LiMnOS (P3m1)

LiMnOS was modelled from LiVOS (P3m1; itself made from LiVS2 by substitution) by replacing V by Mn.

Method
The geometry is from PBEsol (420 eV cutoff) under symmetry constraints. Single-point runs followed with r2SCAN. Values from the machine-learned potential PET-OMat-S follow a separate relaxation.

Computing times, on virtual CPUs of a shared Intel Xeon (Granite Rapids) server
Method | k-points | One run
PBEsol | 15×15×6 | 1.7 min on 1 CPU
r2SCAN | 15×15×6 | 2.2 min on 1 CPU
HSE06 | 8×8×4 | 3.2 min on 2 CPUs
PET-OMat-S | n/a | under 1 s on 1 CPU
One run is the wall time to compute the 4-atom cell from scratch, at fixed geometry with those k-points, plus any analysis of its bands, orbitals and charges, which differs between methods.

A machine-learned potential finds that this structure, once disturbed, distorts and gains at least 82 meV per atom. The density of states is a broadened average over interpolated bands, and can be 20% or more from the value at the Fermi level itself. The formation energy's elemental references include antiferromagnetic fcc Mn and the S8 molecule. The Fermi velocity is from interpolated bands, which at times puts it 10 to 20% too low. Bulk LiMnOS was computed with parallel spins. At its relaxed geometry under PBEsol, the lower of two antiparallel starts ends within 15 meV per magnetic atom, so the true order is left open. A review of the runs doubts the spin moment per atom from HSE06, as the run may have ended in a false, metastable or unconverged electronic or spin state. A review of the runs doubts the spin moment per atom, density of states, mean Fermi velocity and formation energy from r2SCAN and HSE06, as the result may owe much to the strain of another method's geometry.

Structure
The crystal is trigonal (P3m1). Its primitive cell in POSCAR format:
LiMnOS
1.0
2.9815 0 0
-1.4908 2.5821 0
0 0 5.7295
Li O S Mn
1 1 1 1
Direct
0 0 0.4451
0.6667 0.3333 0.2336
0.3333 0.6667 0.7899
0 0 0.0314

Stability
At 0 K, PET-OMat-S finds it unstable, with imaginary vibration at the zone centre (down to 74i cm⁻¹).

Properties
Property | PBEsol | PET-OMat-S | r2SCAN
Formation energy (eV/atom) | −1.243 | n/a | n/a
Spin moment per atom (μB) | 0.53 | n/a | 0.85
Volume per atom (Å³) | 11.03 | 12.98 | n/a
Density of states at E_F (states/eV per atom) | 0.29 | n/a | 0.38
Mean Fermi velocity (10⁵ m/s) | 2.6 | n/a | 3.7

It has no band gap in PBEsol, and the states at the Fermi level are mainly Mn d.